Relaxed structures: Ba2AgSbO6

A uniaxial stress strained Ba2AgSbO6 along [001]. Positive strain is tensile. Indices refer to the conventional cell of the ordered crystal (I4/m). The atoms and the rest of the lattice relaxed, so that the only stress is the imposed one.

Ba2AgSbO6 (I4/m), relaxed in PBEsol:
{"group": "I4/m", "cell": {"a": 5.592, "c": 9.207}, "sites": [["Ag", "2a", 0, 0, 0], ["Ba", "4d", 0, 0.5, 0.25], ["O", "4e", 0, 0, 0.2883], ["O", "8h", 0.1929, 0.3048, 0], ["Sb", "2b", 0, 0, 0.5]]}

Ba2AgSbO6 (I4/m), -2.4% uniaxial strain along [001], relaxed in HSE06:
{"group": "I4/m", "cell": {"a": 5.62, "c": 9.081}, "sites": [["Ag", "2a", 0, 0, 0], ["Ba", "4d", 0, 0.5, 0.25], ["O", "4e", 0, 0, 0.2891], ["O", "8h", 0.2037, 0.2936, 0], ["Sb", "2b", 0, 0, 0.5]]}

Ba2AgSbO6 (I4/m), -2.4% uniaxial strain along [001], relaxed in PBEsol:
{"group": "I4/m", "cell": {"a": 5.631, "c": 8.986}, "sites": [["Ag", "2a", 0, 0, 0], ["Ba", "4d", 0, 0.5, 0.25], ["O", "4e", 0, 0, 0.2841], ["O", "8h", 0.1994, 0.2989, 0], ["Sb", "2b", 0, 0, 0.5]]}

Ba2AgSbO6 (I4/m), -2.4% uniaxial strain along [001], relaxed in r2SCAN:
{"group": "I4/m", "cell": {"a": 5.669, "c": 8.991}, "sites": [["Ag", "2a", 0, 0, 0], ["Ba", "4d", 0, 0.5, 0.25], ["O", "4e", 0, 0, 0.2855], ["O", "8h", 0.2074, 0.7083, 0.5], ["Sb", "2b", 0, 0, 0.5]]}

Ba2AgSbO6 (I4/m), -1.2% uniaxial strain along [001], relaxed in HSE06:
{"group": "I4/m", "cell": {"a": 5.602, "c": 9.193}, "sites": [["Ag", "2a", 0, 0, 0], ["Ba", "4d", 0, 0.5, 0.25], ["O", "4e", 0, 0, 0.291], ["O", "8h", 0.2007, 0.2965, 0], ["Sb", "2b", 0, 0, 0.5]]}

Ba2AgSbO6 (I4/m), -1.2% uniaxial strain along [001], relaxed in PBEsol:
{"group": "I4/m", "cell": {"a": 5.611, "c": 9.096}, "sites": [["Ag", "2a", 0, 0, 0], ["Ba", "4d", 0, 0.5, 0.25], ["O", "4e", 0, 0, 0.2862], ["O", "8h", 0.196, 0.3019, 0], ["Sb", "2b", 0, 0, 0.5]]}

Ba2AgSbO6 (I4/m), -1.2% uniaxial strain along [001], relaxed in r2SCAN:
{"group": "I4/m", "cell": {"a": 5.649, "c": 9.102}, "sites": [["Ag", "2a", 0, 0, 0], ["Ba", "4d", 0, 0.5, 0.25], ["O", "4e", 0, 0, 0.2876], ["O", "8h", 0.204, 0.7045, 0.5], ["Sb", "2b", 0, 0, 0.5]]}

Ba2AgSbO6 (I4/m), +1.2% uniaxial strain along [001], relaxed in HSE06:
{"group": "I4/m", "cell": {"a": 5.568, "c": 9.416}, "sites": [["Ag", "2a", 0, 0, 0], ["Ba", "4d", 0, 0.5, 0.25], ["O", "4e", 0, 0, 0.2948], ["O", "8h", 0.1953, 0.3016, 0], ["Sb", "2b", 0, 0, 0.5]]}

Ba2AgSbO6 (I4/m), +1.2% uniaxial strain along [001], relaxed in PBEsol:
{"group": "I4/m", "cell": {"a": 5.574, "c": 9.317}, "sites": [["Ag", "2a", 0, 0, 0], ["Ba", "4d", 0, 0.5, 0.25], ["O", "4e", 0, 0, 0.2902], ["O", "8h", 0.1901, 0.3073, 0], ["Sb", "2b", 0, 0, 0.5]]}

Ba2AgSbO6 (I4/m), +1.2% uniaxial strain along [001], relaxed in r2SCAN:
{"group": "I4/m", "cell": {"a": 5.611, "c": 9.323}, "sites": [["Ag", "2a", 0, 0, 0], ["Ba", "4d", 0, 0.5, 0.25], ["O", "4e", 0, 0, 0.2916], ["O", "8h", 0.1981, 0.6981, 0.5], ["Sb", "2b", 0, 0, 0.5]]}

Ba2AgSbO6 (I4/m), +2.4% uniaxial strain along [001], relaxed in HSE06:
{"group": "I4/m", "cell": {"a": 5.552, "c": 9.528}, "sites": [["Ag", "2a", 0, 0, 0], ["Ba", "4d", 0, 0.5, 0.25], ["O", "4e", 0, 0, 0.2967], ["O", "8h", 0.193, 0.304, 0], ["Sb", "2b", 0, 0, 0.5]]}

Ba2AgSbO6 (I4/m), +2.4% uniaxial strain along [001], relaxed in PBEsol:
{"group": "I4/m", "cell": {"a": 5.557, "c": 9.428}, "sites": [["Ag", "2a", 0, 0, 0], ["Ba", "4d", 0, 0.5, 0.25], ["O", "4e", 0, 0, 0.2921], ["O", "8h", 0.1875, 0.3099, 0], ["Sb", "2b", 0, 0, 0.5]]}

Ba2AgSbO6 (I4/m), +2.4% uniaxial strain along [001], relaxed in r2SCAN:
{"group": "I4/m", "cell": {"a": 5.594, "c": 9.433}, "sites": [["Ag", "2a", 0, 0, 0], ["Ba", "4d", 0, 0.5, 0.25], ["O", "4e", 0, 0, 0.2935], ["O", "8h", 0.1953, 0.3046, 0], ["Sb", "2b", 0, 0, 0.5]]}

Ba2AgSbO6 (I4/m), +2.4% uniaxial strain along [001], other dimensions held, relaxed in HSE06:
{"group": "I4/m", "cell": {"a": 5.585, "c": 9.528}, "sites": [["Ag", "2a", 0, 0, 0], ["Ba", "4d", 0, 0.5, 0.25], ["O", "4e", 0, 0, 0.2968], ["O", "8h", 0.1948, 0.3022, 0], ["Sb", "2b", 0, 0, 0.5]]}

Ba2AgSbO6 (I4/m), +2.4% uniaxial strain along [001], other dimensions held, relaxed in PBEsol:
{"group": "I4/m", "cell": {"a": 5.592, "c": 9.428}, "sites": [["Ag", "2a", 0, 0, 0], ["Ba", "4d", 0, 0.5, 0.25], ["O", "4e", 0, 0, 0.2923], ["O", "8h", 0.1893, 0.3081, 0], ["Sb", "2b", 0, 0, 0.5]]}

Ba2AgSbO6 (I4/m), +2.4% uniaxial strain along [001], other dimensions held, relaxed in r2SCAN:
{"group": "I4/m", "cell": {"a": 5.63, "c": 9.433}, "sites": [["Ag", "2a", 0, 0, 0], ["Ba", "4d", 0, 0.5, 0.25], ["O", "4e", 0, 0, 0.2936], ["O", "8h", 0.1971, 0.6972, 0.5], ["Sb", "2b", 0, 0, 0.5]]}
